Orthorhombic NbCoAg from first principles

This crystal was built from TiCoCu (Imma; itself made from TaCo2 by substitution) by replacing Ti by Nb, then replacing Cu by Ag.

Method
The geometry is from PBEsol (420 eV cutoff) under symmetry constraints. Single-point runs followed with r2SCAN. Values from the machine-learned potential PET-OMat-S follow a separate relaxation.

Computing times, on virtual CPUs of a shared Intel Xeon (Granite Rapids) server
Method | k-points | One run
PBEsol | 11×11×11 | 50 s on 16 CPUs
r2SCAN | 11×11×11 | 1.8 min on 6 CPUs
PET-OMat-S | n/a | under 1 s on 1 CPU
One run is the wall time to compute the 6-atom cell from scratch, at fixed geometry with those k-points, plus any analysis of its bands, orbitals and charges, which differs between methods.

A machine-learned potential finds that this structure, once disturbed, distorts and gains at least 137 meV per atom. The density of states is a broadened average over interpolated bands, and can be 20% or more from the value at the Fermi level itself. The spins were started parallel, and another order may lie lower. The k-mesh alone can make changes of about 3% in the density of states, so its trend here is hardly resolved.

Structure
{"space_group": "Imma (No. 74)", "abc_angstrom": [5.006, 5.247, 6.785], "angles": [90, 90, 90], "sites": [["Nb", "4e", 0, 0.75, 0.0985], ["Co", "4c", 0.25, 0.25, 0.25], ["Ag", "4b", 0, 0, 0.5]]}

Properties
Property | PBEsol | PET-OMat-S | r2SCAN
Formation energy (eV/atom) | 0.358 | 0.363 | n/a
Spin moment per atom (μB) | 0.29 | n/a | 0.70
Volume per atom (Å³) | 14.85 | 15.44 | n/a
Bulk modulus (GPa) | n/a | 157 | n/a
Density of states within 0.4 eV of E_F (states/eV per atom) | 1.27 | n/a | 0.93

It has no band gap in PBEsol, and the states at the Fermi level are mainly Nb d and Co d.

Stability
At 0 K, PET-OMat-S finds it unstable, with imaginary vibration at the zone centre (down to 79i cm⁻¹). In PBEsol it is unstable against its elements.